Relaxed structures: ScGaAlN3

Shear strain was applied to ScGaAlN3 between [110] and [001]. The strain is the decrease of the right angle between them, in hundredths of a radian. Only the atoms relaxed in the strained cells.

ScGaAlN3 (I4mm), relaxed in PBEsol (VASP):
{"group": "I4mm", "cell": {"a": 3.048, "c": 12.614}, "sites": [["Al", "2a", 0, 0, 0.0018], ["Ga", "2a", 0, 0, 0.6631], ["N", "2a", 0, 0, 0.159], ["N", "2a", 0, 0, 0.5046], ["N", "2a", 0, 0, 0.8387], ["Sc", "2a", 0, 0, 0.3327]]}

ScGaAlN3 (I4mm), relaxed in SCAN (VASP):
{"group": "I4mm", "cell": {"a": 3.05, "c": 12.625}, "sites": [["Al", "2a", 0, 0, 0.0023], ["Ga", "2a", 0, 0, 0.6624], ["N", "2a", 0, 0, 0.1587], ["N", "2a", 0, 0, 0.505], ["N", "2a", 0, 0, 0.8391], ["Sc", "2a", 0, 0, 0.3325]]}

ScGaAlN3 (I4mm), +1.5% shear strain between [110] and [001], relaxed in PBEsol (VASP):
{"group": "Cm", "cell": {"a": 4.311, "b": 4.311, "c": 6.635, "beta": 108.1}, "sites": [["Al", "2a", 0.0009, 0, 0.0037], ["Ga", "2a", 0.1638, 0.5, 0.3263], ["N", "2a", 0.0051, 0.5, 0.0093], ["N", "2a", 0.1572, 0, 0.3179], ["N", "2a", 0.3394, 0.5, 0.6774], ["Sc", "2a", 0.3336, 0, 0.6654]]}

ScGaAlN3 (I4mm), +1.5% shear strain between [110] and [001], relaxed in SCAN (VASP):
{"group": "Cm", "cell": {"a": 4.314, "b": 4.314, "c": 6.64, "beta": 108.09}, "sites": [["Al", "2a", 0.0008, 0, 0.0045], ["Ga", "2a", 0.1624, 0.5, 0.3249], ["N", "2a", 0.0056, 0.5, 0.0098], ["N", "2a", 0.1566, 0, 0.3173], ["N", "2a", 0.3401, 0.5, 0.6781], ["Sc", "2a", 0.3346, 0, 0.6654]]}

ScGaAlN3 (I4mm), +3% shear strain between [110] and [001], relaxed in PBEsol (VASP):
{"group": "Cm", "cell": {"a": 4.311, "b": 4.311, "c": 6.605, "beta": 107.32}, "sites": [["Al", "2a", 0.5, 0.5, 0.0037], ["Ga", "2a", 0.1645, 0.5, 0.3262], ["N", "2a", 0.0056, 0.5, 0.0093], ["N", "2a", 0.1554, 0, 0.3179], ["N", "2a", 0.34, 0.5, 0.6775], ["Sc", "2a", 0.3345, 0, 0.6654]]}

ScGaAlN3 (I4mm), +3% shear strain between [110] and [001], relaxed in SCAN (VASP):
{"group": "Cm", "cell": {"a": 4.314, "b": 4.314, "c": 6.61, "beta": 107.32}, "sites": [["Al", "2a", 0.4996, 0.5, 0.0045], ["Ga", "2a", 0.165, 0.5, 0.325], ["N", "2a", 0.0055, 0.5, 0.0098], ["N", "2a", 0.1538, 0, 0.3172], ["N", "2a", 0.3405, 0.5, 0.6781], ["Sc", "2a", 0.3357, 0, 0.6654]]}

ScGaAlN3 (I4mm), +4.5% shear strain between [110] and [001], relaxed in PBEsol (VASP):
{"group": "Cm", "cell": {"a": 4.312, "b": 4.311, "c": 6.575, "beta": 106.54}, "sites": [["Al", "2a", 0.499, 0.5, 0.0036], ["Ga", "2a", 0.1652, 0.5, 0.3262], ["N", "2a", 0.006, 0.5, 0.0093], ["N", "2a", 0.1536, 0, 0.3179], ["N", "2a", 0.3407, 0.5, 0.6776], ["Sc", "2a", 0.3354, 0, 0.6654]]}

ScGaAlN3 (I4mm), +4.5% shear strain between [110] and [001], relaxed in SCAN (VASP):
{"group": "Cm", "cell": {"a": 4.315, "b": 4.314, "c": 6.58, "beta": 106.54}, "sites": [["Al", "2a", 0.4982, 0.5, 0.0044], ["Ga", "2a", 0.1661, 0.5, 0.3254], ["N", "2a", 0.0061, 0.5, 0.0098], ["N", "2a", 0.152, 0, 0.3171], ["N", "2a", 0.3411, 0.5, 0.6779], ["Sc", "2a", 0.3366, 0, 0.6654]]}
